Computed properties of MgIn2SnO6 (R3)

The starting structure is a calculated one from the Alexandria database (agm004949053).

Our DFT code relaxed the cell in r2SCAN, with our DFT code's soft PAW datasets, plane waves to 500 eV, Gaussian smearing of 0.02 eV. That geometry also served for the hybrid HSE06 (VASP) and the hybrid DD-RSH-CAM+SOC (our DFT code). A copy was also relaxed with PBEsol (our DFT code).

Computing times, on virtual CPUs of a shared AMD EPYC server
Method | k-points | One run
r2SCAN (our DFT code) | 5×5×5 | 53 s on 1 CPU
PBEsol (our DFT code) | 5×5×5 | 22 s on 1 CPU
r2SCAN (our DFT code, second run) | 5×5×5 | 27 s on 1 CPU
DD-RSH-CAM+SOC (our DFT code) | 3×3×3 | 3.3 min on 2 CPUs
HSE06 (VASP) | 3×3×3 | not given
RPA@r2SCAN (VASP) | n/a | not given
One run is the wall time to compute the 10-atom cell from scratch, at fixed geometry with those k-points, plus any analysis of its bands, orbitals and charges, which differs between methods. One run of DD-RSH-CAM+SOC (our DFT code) leaves out the run for its permittivity. Semilocal runs correct the energies, forces and stresses of HSE06 (VASP) for a coarse k-mesh, and a single run's time leaves them out. The RPA's time for a cell covers about twenty starts of its program, on the primitive cell and several k-meshes, which count as one run.

DD-RSH-CAM is a range-separated dielectric-dependent hybrid on PBE, with full exact exchange at short range and a share 1/ε∞ at long range. Its range is here the published mean, and isn't fitted. By the cell's electronic permittivity in r2SCAN, 1/ε∞ is 24.9%. The HSE06 k-mesh is coarse, which can put its gap about 0.05 eV off.

The crystal is trigonal (R3). Its primitive cell in fractional coordinates:
a, b, c = 5.69, 5.69, 5.69 Å; α, β, γ = 56.46°, 56.46°, 56.46°
O 0.1112 0.7013 0.3809
O 0.7013 0.3809 0.1112
O 0.3809 0.1112 0.7013
O 0.607 0.8739 0.2083
O 0.8739 0.2083 0.607
O 0.2083 0.607 0.8739
Mg 0.9999 0.9999 0.9999
In 0.7852 0.7852 0.7852
In 0.2849 0.2849 0.2849
Sn 0.4959 0.4959 0.4959

Mg has 6 O at 2.06 to 2.20 Å; In has 6 O at 2.12 to 2.27 Å; Sn has 6 O at 2.04 to 2.12 Å.

At 0 K, r2SCAN finds no imaginary vibration at the zone centre. The RPA's numerical error is about 5 meV per atom in a crystal with a clear gap and 15 in one without, or at times three times that, so it doesn't resolve smaller differences. In RPA@r2SCAN (VASP), at the r2SCAN geometry, this crystal's formation energy from the elements is −2.114 eV/atom.

Property | r2SCAN | HSE06 | PBEsol | DD-RSH-CAM+SOC
Band gap (eV) | 2.50 | 3.45 | 1.79 | 4.77
Formation energy (eV/atom) | −2.065 | n/a | −1.889 | n/a
Volume per atom (Å³) | 11.96 | n/a | 11.99 | n/a
Mean static permittivity | 11.2 | n/a | 12.0 | n/a
Bulk modulus (GPa) | n/a | n/a | 154 | n/a
Harmonic-mean electron mass (m_e) | 0.246 | 0.253 | 0.215 | n/a

In r2SCAN the gap is indirect; the valence edge is mainly O p; the conduction edge is mainly In s and O s.